Relaxed structures: Ti3In

In Ti3In, one In atom in 6 was replaced by Ca or Y. All runs used one cell of 24 atoms, in which the atoms and the lattice relaxed.

Ca substituting for In in Ti3In (P63/mmc), 1 in 6, relaxed in r2SCAN (VASP):
{"group": "R32", "cell": {"a": 10.315, "c": 14.379}, "sites": [["Ca", "3b", 0, 0, 0.5], ["In", "6c", 0, 0, 0.1669], ["In", "9d", 0, 0.3356, 0], ["Ti", "9d", 0, 0.8349, 0], ["Ti", "9e", 0, 0.4987, 0.5], ["Ti", "18f", 0.0013, 0.8279, 0.6695], ["Ti", "18f", 0.0072, 0.5068, 0.8325]]}

Ca substituting for In in Ti3In (P63/mmc), 1 in 6, relaxed in PBEsol (VASP):
{"group": "R32", "cell": {"a": 10.193, "c": 14.224}, "sites": [["Ca", "3a", 0, 0, 0], ["In", "6c", 0, 0, 0.3328], ["In", "9e", 0, 0.3355, 0.5], ["Ti", "9d", 0, 0.5, 0], ["Ti", "9e", 0, 0.834, 0.5], ["Ti", "18f", 0.0012, 0.8265, 0.1695], ["Ti", "18f", 0.0074, 0.5075, 0.3325]]}

Y substituting for In in Ti3In (P63/mmc), 1 in 6, relaxed in r2SCAN (VASP):
{"group": "R32", "cell": {"a": 10.314, "c": 14.383}, "sites": [["In", "6c", 0, 0, 0.1667], ["In", "9d", 0, 0.3351, 0], ["Ti", "9d", 0, 0.8349, 0], ["Ti", "9e", 0, 0.4993, 0.5], ["Ti", "18f", 0.0012, 0.8285, 0.6687], ["Ti", "18f", 0.0058, 0.5061, 0.8328], ["Y", "3b", 0, 0, 0.5]]}

Y substituting for In in Ti3In (P63/mmc), 1 in 6, relaxed in PBEsol (VASP):
{"group": "R32", "cell": {"a": 10.186, "c": 14.232}, "sites": [["In", "6c", 0, 0, 0.1666], ["In", "9d", 0, 0.3349, 0], ["Ti", "9d", 0, 0.8337, 0], ["Ti", "9e", 0, 0.5004, 0.5], ["Ti", "18f", 0.0011, 0.8278, 0.6687], ["Ti", "18f", 0.0058, 0.5067, 0.8328], ["Y", "3b", 0, 0, 0.5]]}
